Relaxed structures: YZnGa3

Films of YZnGa3 with (100) faces were cut to different thicknesses. Each has the bulk's composition, and bare surfaces. The in-plane lattice was held at the bulk's, and all atoms relaxed.

YZnGa3 (I4mm), relaxed in r2SCAN:
{"group": "I4mm", "cell": {"a": 4.192, "c": 10.505}, "sites": [["Ga", "2a", 0, 0, 0.3916], ["Ga", "4b", 0, 0.5, 0.2486], ["Y", "2a", 0, 0, 0.999], ["Zn", "2a", 0, 0, 0.6166]]}

YZnGa3 (I4mm), relaxed in r2SCAN+SOC:
{"group": "I4mm", "cell": {"a": 4.192, "c": 10.503}, "sites": [["Ga", "2a", 0, 0, 0.3916], ["Ga", "4b", 0, 0.5, 0.2486], ["Y", "2a", 0, 0, 0.9989], ["Zn", "2a", 0, 0, 0.6166]]}

The (100) surface of YZnGa3 (I4mm), 6.2 Å film, relaxed in r2SCAN:
15
Lattice="10.5042 0 0 0 4.1923 0 0 0 17.157" pbc="T T F"
Ga 2.838 0 6.189
Ga 7.728 0 6.242
Ga 9.228 2.096 6.319
Zn 1.289 2.096 6.371
Y 5.263 2.096 6.613
Ga 4.048 0 8.579
Zn 6.533 0 8.579
Y 10.422 0 8.579
Ga 2.517 2.096 8.579
Ga 7.956 2.096 8.579
Y 5.263 2.096 10.544
Zn 1.289 2.096 10.786
Ga 9.228 2.096 10.838
Ga 7.728 0 10.915
Ga 2.838 0 10.968

The (100) surface of YZnGa3 (I4mm), 6.2 Å film, relaxed in PBEsol:
15
Lattice="10.4764 0 0 0 4.1573 0 0 0 17.157" pbc="T T F"
Ga 2.846 0 6.202
Ga 7.678 0 6.257
Ga 9.219 2.079 6.327
Zn 1.289 2.079 6.385
Y 5.235 2.079 6.646
Ga 4.043 0 8.579
Zn 6.515 0 8.579
Y 10.403 0 8.579
Ga 2.512 2.079 8.579
Ga 7.941 2.079 8.579
Y 5.235 2.079 10.511
Zn 1.289 2.079 10.772
Ga 9.219 2.079 10.83
Ga 7.678 0 10.9
Ga 2.846 0 10.955

The (100) surface of YZnGa3 (I4mm), 8.3 Å film, relaxed in r2SCAN:
20
Lattice="10.5042 0 0 0 4.1923 0 0 0 19.2356" pbc="T T F"
Ga 2.822 0 6.244
Ga 7.718 0 6.295
Zn 1.222 2.096 6.298
Ga 9.221 2.096 6.251
Y 5.312 2.096 6.687
Ga 2.575 2.096 8.404
Y 10.425 0 8.485
Ga 7.935 2.096 8.496
Ga 4.102 0 8.59
Zn 6.532 0 8.67
Zn 1.28 2.096 10.565
Ga 9.354 2.096 10.645
Ga 2.683 0 10.74
Ga 7.827 0 10.832
Y 5.173 2.096 10.75
Y 0.06 0 12.548
Zn 6.474 0 12.938
Ga 2.466 2.096 12.941
Ga 3.969 0 12.985
Ga 8.074 2.096 12.991

The (100) surface of YZnGa3 (I4mm), 8.3 Å film, relaxed in PBEsol:
20
Lattice="10.4764 0 0 0 4.1573 0 0 0 19.2356" pbc="T T F"
Ga 2.825 0 6.256
Ga 7.676 0 6.312
Zn 1.224 2.079 6.319
Ga 9.208 2.079 6.265
Y 5.289 2.079 6.72
Ga 2.565 2.079 8.421
Y 10.4 0 8.5
Ga 7.916 2.079 8.497
Ga 4.097 0 8.599
Zn 6.511 0 8.672
Zn 1.273 2.079 10.564
Ga 9.335 2.079 10.636
Ga 2.677 0 10.738
Y 5.162 2.079 10.736
Ga 7.803 0 10.815
Y 0.051 0 12.516
Zn 6.462 0 12.916
Ga 2.437 2.079 12.923
Ga 3.97 0 12.971
Ga 8.063 2.079 12.979

The (100) surface of YZnGa3 (I4mm), 10.4 Å film, relaxed in r2SCAN:
25
Lattice="10.5042 0 0 0 4.1923 0 0 0 21.3141" pbc="T T F"
Ga 7.711 0 6.25
Ga 2.769 0 6.27
Zn 1.203 2.096 6.324
Ga 9.222 2.096 6.278
Y 5.325 2.096 6.682
Ga 2.543 2.096 8.438
Ga 4.102 0 8.545
Y 10.455 0 8.496
Ga 7.944 2.096 8.511
Zn 6.517 0 8.589
Ga 2.64 0 10.657
Ga 7.91 0 10.657
Zn 1.276 2.096 10.657
Y 5.226 2.096 10.657
Ga 9.401 2.096 10.657
Zn 6.517 0 12.725
Ga 4.102 0 12.769
Y 10.455 0 12.818
Ga 7.944 2.096 12.803
Ga 2.543 2.096 12.876
Y 5.325 2.096 14.632
Ga 2.769 0 15.044
Zn 1.203 2.096 14.99
Ga 9.222 2.096 15.036
Ga 7.711 0 15.064

The (100) surface of YZnGa3 (I4mm), 10.4 Å film, relaxed in PBEsol:
25
Lattice="10.4764 0 0 0 4.1573 0 0 0 21.3141" pbc="T T F"
Ga 2.776 0 6.285
Ga 7.675 0 6.284
Zn 1.209 2.079 6.349
Ga 9.211 2.079 6.296
Y 5.292 2.079 6.726
Y 10.433 0 8.531
Ga 2.535 2.079 8.459
Ga 7.924 2.079 8.515
Ga 4.094 0 8.565
Zn 6.495 0 8.604
Ga 2.628 0 10.657
Ga 7.885 0 10.657
Zn 1.265 2.079 10.657
Y 5.216 2.079 10.657
Ga 9.378 2.079 10.657
Ga 4.094 0 12.749
Zn 6.495 0 12.71
Y 10.433 0 12.784
Ga 7.924 2.079 12.799
Ga 2.535 2.079 12.855
Y 5.292 2.079 14.588
Ga 2.776 0 15.029
Ga 7.675 0 15.03
Zn 1.209 2.079 14.965
Ga 9.211 2.079 15.019

The (100) surface of YZnGa3 (I4mm), 12.5 Å film, relaxed in r2SCAN:
30
Lattice="10.5042 0 0 0 4.1923 0 0 0 23.3926" pbc="T T F"
Ga 2.791 0 6.288
Ga 7.707 0 6.304
Zn 1.207 2.096 6.295
Ga 9.233 2.096 6.26
Y 5.283 2.096 6.713
Ga 2.559 2.096 8.384
Y 10.476 0 8.476
Ga 7.923 2.096 8.473
Ga 4.085 0 8.607
Zn 6.501 0 8.631
Zn 1.256 2.096 10.551
Ga 9.387 2.096 10.585
Ga 2.628 0 10.698
Ga 7.884 0 10.705
Y 5.247 2.096 10.713
Y 10.499 0 12.68
Ga 2.632 2.096 12.687
Ga 7.88 2.096 12.694
Ga 4.135 0 12.808
Zn 6.508 0 12.842
Zn 1.249 2.096 14.761
Ga 9.338 2.096 14.786
Ga 2.671 0 14.919
Y 5.224 2.096 14.917
Ga 7.811 0 15.009
Y 0.031 0 16.679
Ga 3.981 0 17.132
Zn 6.459 0 17.098
Ga 2.455 2.096 17.089
Ga 8.043 2.096 17.105

The (100) surface of YZnGa3 (I4mm), 12.5 Å film, relaxed in PBEsol:
30
Lattice="10.4764 0 0 0 4.1573 0 0 0 23.3926" pbc="T T F"
Ga 2.797 0 6.307
Ga 7.672 0 6.333
Zn 1.214 2.079 6.333
Ga 9.221 2.079 6.295
Y 5.26 2.079 6.762
Ga 2.552 2.079 8.422
Y 10.447 0 8.525
Ga 7.9 2.079 8.494
Ga 4.081 0 8.623
Zn 6.481 0 8.648
Zn 1.248 2.079 10.57
Ga 9.366 2.079 10.598
Ga 2.619 0 10.698
Ga 7.861 0 10.704
Y 5.229 2.079 10.718
Y 10.467 0 12.675
Ga 2.623 2.079 12.688
Ga 7.857 2.079 12.694
Ga 4.128 0 12.795
Zn 6.486 0 12.822
Zn 1.242 2.079 14.745
Ga 9.319 2.079 14.769
Ga 2.662 0 14.899
Y 5.208 2.079 14.868
Ga 7.79 0 14.971
Y 0.021 0 16.631
Ga 3.983 0 17.098
Zn 6.453 0 17.059
Ga 2.434 2.079 17.059
Ga 8.035 2.079 17.086

The (100) surface of YZnGa3 (I4mm), 12.5 Å film, relaxed in r2SCAN+SOC:
30
Lattice="10.5035 0 0 0 4.1919 0 0 0 23.3926" pbc="T T F"
Ga 2.791 0 6.29
Ga 7.706 0 6.304
Zn 1.206 2.096 6.297
Ga 9.232 2.096 6.261
Y 5.283 2.096 6.713
Ga 2.559 2.096 8.385
Y 10.475 0 8.475
Ga 7.923 2.096 8.473
Ga 4.086 0 8.607
Zn 6.501 0 8.632
Zn 1.256 2.096 10.55
Ga 9.386 2.096 10.585
Ga 2.628 0 10.698
Ga 7.884 0 10.706
Y 5.247 2.096 10.713
Y 10.499 0 12.68
Ga 2.632 2.096 12.687
Ga 7.88 2.096 12.694
Ga 4.135 0 12.808
Zn 6.507 0 12.842
Zn 1.249 2.096 14.761
Ga 9.337 2.096 14.785
Ga 2.671 0 14.919
Y 5.223 2.096 14.917
Ga 7.811 0 15.008
Y 0.032 0 16.679
Ga 3.981 0 17.132
Zn 6.458 0 17.096
Ga 2.455 2.096 17.089
Ga 8.042 2.096 17.103
